Ca2Fe2Ge2C (C2/m)

The starting structure is a calculated one, made by putting other elements into a structure from the Materials Project or the Crystallography Open Database and relaxing it with the learned potential PET-OMat.

VASP relaxed the cell in PBEsol, with PBE PAW potentials (C, Ca_sv, Fe, Ge_d), a 520 eV cutoff, Gaussian smearing of 0.1 eV. A copy was also relaxed with the machine-learned potential PET-OMat-S.

Computing times, on virtual CPUs of a shared Intel Xeon server
Method | k-points | One run
PBEsol (VASP) | 11×11×7 | not given
r2SCAN (GPAW) | 11×11×7 | 11 min on 8 CPUs
TM (VASP) | 11×11×7 | not given
PET-OMat-S | n/a | under 1 s on 1 CPU
One run is the wall time to compute the 7-atom cell from scratch, at fixed geometry with those k-points, plus any analysis of its bands, orbitals and charges, which differs between methods.

The properties listed below are for a state with no moment on Fe. The formation energy's elemental references include diamond-cubic C. The density of states is a broadened average over interpolated bands, and can be 20% or more from the value at the Fermi level itself.

{"space_group": "C2/m (No. 12)", "abc_angstrom": [10.612, 3.983, 6.954], "angles": [90, 129.39, 90], "sites": [["C", "2a", 0, 0, 0], ["Ca", "4i", 0.5614, 0, 0.2934], ["Fe", "4i", 0.1949, 0, 0.0857], ["Ge", "4i", 0.1668, 0, 0.7244]]}

Property | PBEsol | PET-OMat-S
Formation energy (eV/atom) | −0.436 | −0.380
Volume per atom (Å³) | 16.23 | 16.94
Bulk modulus (GPa) | n/a | 73
Density of states at E_F (states/eV per atom) | 0.46 | n/a

It has no band gap in PBEsol, and the states at the Fermi level are mainly Fe d.

At 0 K, PET-OMat-S finds no imaginary vibration in a supercell of 56 atoms.